Relaxed structures: HfSiO4

Shear strain was applied to HfSiO4 between [001] and [010]. The strain is the decrease of the right angle between them, in hundredths of a radian. Indices refer to the conventional cell of the ordered crystal (P2). Only the atoms relaxed in the strained cells.

HfSiO4 (P2), +1.5% shear strain between [001] and [010], relaxed in PBEsol (VASP):
18
Lattice="0.9261 0.0069 5.5029 -0.0432 -5.7628 0 9.3438 0.0701 0.0014" pbc="T T T"
O 2.554 -2.722 0.141
Hf 7.68 -4.19 0.478
O 1.852 -0.167 0.52
Si 2.577 -1.47 1.168
O 9.464 -3.756 1.397
O 4.101 -1.113 1.575
O 6.442 -4.652 1.871
O 1.74 -1.975 2.503
Hf 5.082 -5.72 2.733
Si 9.78 -2.847 2.754
O 8.46 -1.924 2.999
O 3.711 -4.654 3.568
O 6.151 -1.009 3.982
O 0.753 -3.801 4.124
Si 7.686 -1.365 4.35
O 8.447 -0.05 4.926
Hf 2.531 -4.259 5.031
O 7.725 -2.58 5.42

HfSiO4 (P2), +3% shear strain between [001] and [010], relaxed in PBEsol (VASP):
18
Lattice="0.9261 0.0139 5.5029 -0.0864 -5.7628 0 9.3438 0.1402 0.0014" pbc="T T T"
O 2.558 -2.75 0.169
Hf 7.65 -4.121 0.478
O 1.868 -0.184 0.492
Si 2.572 -1.482 1.176
O 9.435 -3.694 1.404
O 4.089 -1.122 1.607
O 6.385 -4.613 1.836
O 1.703 -1.962 2.498
Hf 5.031 -5.68 2.715
Si 9.752 -2.775 2.754
O 8.425 -1.86 2.999
O 3.656 -4.615 3.54
O 6.143 -0.915 4.006
O 0.727 -3.787 4.131
Si 7.681 -1.277 4.357
O 8.462 0.04 4.901
Hf 2.504 -4.253 5.034
O 7.725 -2.478 5.443

HfSiO4 (P2), +4.5% shear strain between [001] and [010], relaxed in PBEsol (VASP):
18
Lattice="0.9261 0.0208 5.5029 -0.1296 -5.7628 0 9.3438 0.2103 0.0014" pbc="T T T"
O 2.562 -2.781 0.199
Hf 7.618 -4.05 0.479
O 1.879 -0.204 0.463
Si 2.568 -1.493 1.182
O 9.407 -3.631 1.411
O 4.076 -1.124 1.633
O 6.329 -4.571 1.806
O 1.669 -1.95 2.494
Hf 4.98 -5.641 2.695
Si 9.726 -2.702 2.755
O 8.394 -1.794 3.001
O 3.604 -4.577 3.516
O 6.135 -0.824 4.024
O 0.703 -3.774 4.138
Si 7.676 -1.188 4.363
O 8.472 0.13 4.879
Hf 2.478 -4.247 5.038
O 7.723 -2.378 5.465
